Relaxed structures: Au3InSb2

Shear strain was applied to Au3InSb2 between [100] and [001]. The strain is the decrease of the right angle between them, in hundredths of a radian. Indices refer to the conventional cell of the ordered crystal (I4/mmm). Only the atoms relaxed in the strained cells.

Au3InSb2 (I4/mmm), relaxed in rev-vdW-DF2 (CP2K):
{"group": "I4/mmm", "cell": {"a": 4.045, "c": 17.523}, "sites": [["Au", "2a", 0, 0, 0], ["Au", "4e", 0, 0, 0.3302], ["In", "2b", 0, 0, 0.5], ["Sb", "4e", 0, 0, 0.1592]]}

Au3InSb2 (I4/mmm), +1.8% shear strain between [100] and [001], relaxed in r2SCAN (our DFT code):
{"group": "C2/m", "cell": {"a": 17.882, "b": 3.982, "c": 3.982, "beta": 101.83}, "sites": [["Au", "2a", 0, 0, 0], ["Au", "4i", 0.1712, 0.5, 0.6698], ["In", "2d", 0, 0.5, 0.5], ["Sb", "4i", 0.1566, 0, 0.1559]]}

Au3InSb2 (I4/mmm), +1.8% shear strain between [100] and [001], relaxed in PBEsol (our DFT code):
{"group": "C2/m", "cell": {"a": 17.643, "b": 3.956, "c": 3.957, "beta": 101.93}, "sites": [["Au", "2a", 0, 0, 0], ["Au", "4i", 0.1722, 0.5, 0.671], ["In", "2d", 0, 0.5, 0.5], ["Sb", "4i", 0.1585, 0, 0.158]]}

Au3InSb2 (I4/mmm), +1.8% shear strain between [100] and [001], relaxed in rev-vdW-DF2 (CP2K):
{"group": "C2/m", "cell": {"a": 17.915, "b": 4.045, "c": 4.045, "beta": 102.01}, "sites": [["Au", "2a", 0, 0, 0], ["Au", "4i", 0.1697, 0.5, 0.6689], ["In", "2d", 0, 0.5, 0.5], ["Sb", "4i", 0.1592, 0, 0.1587]]}

Au3InSb2 (I4/mmm), +3.6% shear strain between [100] and [001], relaxed in r2SCAN (our DFT code):
{"group": "C2/m", "cell": {"a": 17.814, "b": 3.982, "c": 3.983, "beta": 100.85}, "sites": [["Au", "2a", 0, 0, 0], ["Au", "4i", 0.1711, 0.5, 0.6675], ["In", "2d", 0, 0.5, 0.5], ["Sb", "4i", 0.1567, 0, 0.1547]]}

Au3InSb2 (I4/mmm), +3.6% shear strain between [100] and [001], relaxed in PBEsol (our DFT code):
{"group": "C2/m", "cell": {"a": 17.575, "b": 3.956, "c": 3.957, "beta": 100.94}, "sites": [["Au", "2a", 0, 0, 0], ["Au", "4i", 0.1722, 0.5, 0.6673], ["In", "2d", 0, 0.5, 0.5], ["Sb", "4i", 0.1586, 0, 0.1554]]}

Au3InSb2 (I4/mmm), +3.6% shear strain between [100] and [001], relaxed in rev-vdW-DF2 (CP2K):
{"group": "C2/m", "cell": {"a": 17.846, "b": 4.045, "c": 4.045, "beta": 101.03}, "sites": [["Au", "2a", 0, 0, 0], ["Au", "4i", 0.1696, 0.5, 0.6692], ["In", "2d", 0, 0.5, 0.5], ["Sb", "4i", 0.1593, 0, 0.1596]]}

Au3InSb2 (I4/mmm), +5.4% shear strain between [100] and [001], relaxed in r2SCAN (our DFT code):
{"group": "C2/m", "cell": {"a": 17.747, "b": 3.982, "c": 3.984, "beta": 99.86}, "sites": [["Au", "2a", 0, 0, 0], ["Au", "4i", 0.1712, 0.5, 0.6623], ["In", "2d", 0, 0.5, 0.5], ["Sb", "4i", 0.1567, 0, 0.1501]]}

Au3InSb2 (I4/mmm), +5.4% shear strain between [100] and [001], relaxed in PBEsol (our DFT code):
{"group": "C2/m", "cell": {"a": 17.508, "b": 3.956, "c": 3.958, "beta": 99.95}, "sites": [["Au", "2a", 0, 0, 0], ["Au", "4i", 0.1726, 0.5, 0.6517], ["In", "2d", 0, 0.5, 0.5], ["Sb", "4i", 0.1586, 0, 0.1402]]}

Au3InSb2 (I4/mmm), +5.4% shear strain between [100] and [001], relaxed in rev-vdW-DF2 (CP2K):
{"group": "C2/m", "cell": {"a": 17.778, "b": 4.045, "c": 4.046, "beta": 100.04}, "sites": [["Au", "2a", 0, 0, 0], ["Au", "4i", 0.1695, 0.5, 0.6688], ["In", "2d", 0, 0.5, 0.5], ["Sb", "4i", 0.1593, 0, 0.1597]]}
